Trigonal Li2Ni3TeO8 from first principles

The starting structure is Materials Project mp-1280510.

VASP relaxed the atoms and the lattice in PBE+U, with PBE PAW potentials (Li_sv, O, Ni_pv, Te), a 520 eV cutoff, Gaussian smearing of 0.05 eV, U = 6.2 eV on Ni d and 5×5×5 k-points along the computed cell's own vectors. r2SCAN was run once at that geometry, with no U, from the same starting spins. The spins are collinear and spin–orbit coupling is left out, so no moment has an orbital part. An atom's moment is the part within a sphere round it, so the atoms' moments needn't add up to the cell's. In a test, such moments on V to Ni lay typically 0.2 to 0.4 μB from measured ordered moments. In a test, a search of spin orders like the one below ended with antiparallel spins for three in four known antiferromagnets, and with parallel ones for seven in eight ferromagnets.

Computing times, on virtual CPUs of a shared server
Method | k-points | Work | Runs | Total CPU time
PBE+U (VASP) | 5×5×5 | 1 cell of 14 atoms, relaxed | 14 | 8.8 h
r2SCAN (VASP) | 5×5×5 | 1 cell of 14 atoms, fixed geometry | 1 | 28 min
A total includes any relaxation, mostly from another method's geometry, and further runs for band edges, spin states, other properties or references, whose cells and meshes can differ.

In a metal, r2SCAN tends to overstate moments. The PBE+U formation energy is against the pure elements, each relaxed by the same method but with no U on Ni. It includes the fitted corrections of Wang et al. (2021) that the Materials Project uses: −0.687 eV for each O and −2.541 eV for each Ni. In a test on known compounds, such values lay typically 0.05 eV per atom from measured enthalpies, and over 0.18 in one case of ten. It doesn't show whether the crystal is stable against other compounds.

The crystal is trigonal (R-3m). Its 14-atom cell in POSCAR format:
Li2Ni3TeO8
1.0
5.1137 -2.9525 0.0454
5.1137 2.9525 0.0454
-3.4531 0 4.9215
Li O Ni Te
2 8 3 1
Direct
0.1341 0.1341 0.4023
0.8659 0.8659 0.5977
0.2699 0.2699 0.8096
0.7301 0.7301 0.1904
0.7239 0.2674 0.2586
0.2674 0.2674 0.2586
0.2674 0.7239 0.2586
0.7326 0.2761 0.7414
0.7326 0.7326 0.7414
0.2761 0.7326 0.7414
0.5 0 0
0.5 0.5 0
0 0.5 0
0.5 0.5 0.5

Spin moments in μB, in the same order of atoms:
PBE+U: 0.00 0.00 −0.27 −0.27 0.01 0.01 0.01 0.01 0.01 0.01 1.51 1.51 1.51 0.00
r2SCAN: 0.00 0.00 −0.11 −0.11 0.09 0.09 0.09 0.09 0.09 0.09 1.21 1.21 1.21 −0.01

Property | Method and value
Net spin moment of the 14-atom cell | PBE+U gives 4.00 μB, r2SCAN gives 4.00 μB
Formation energy | PBE+U gives −1.548 eV/atom
Volume | PBE+U gives 10.68 Å³ per atom

In PBE+U the state given has parallel spins, and no gap or one of under 0.1 eV. Its spins started with sizes of 1 μB on Ni. The crystal was first relaxed from a start with parallel spins, and two other patterns of signs were then tried at that geometry. The first state is the one given. The nearest other had antiparallel spins that cancel, and lay 17 meV per atom of Ni above it. An order that wasn't tried may lie lower. The relaxation kept the symmetry of the atoms and their starting spins. Any distortions of under 0.02 Å were then averaged out. The crystal started in the space group C2/m and ended in R-3m.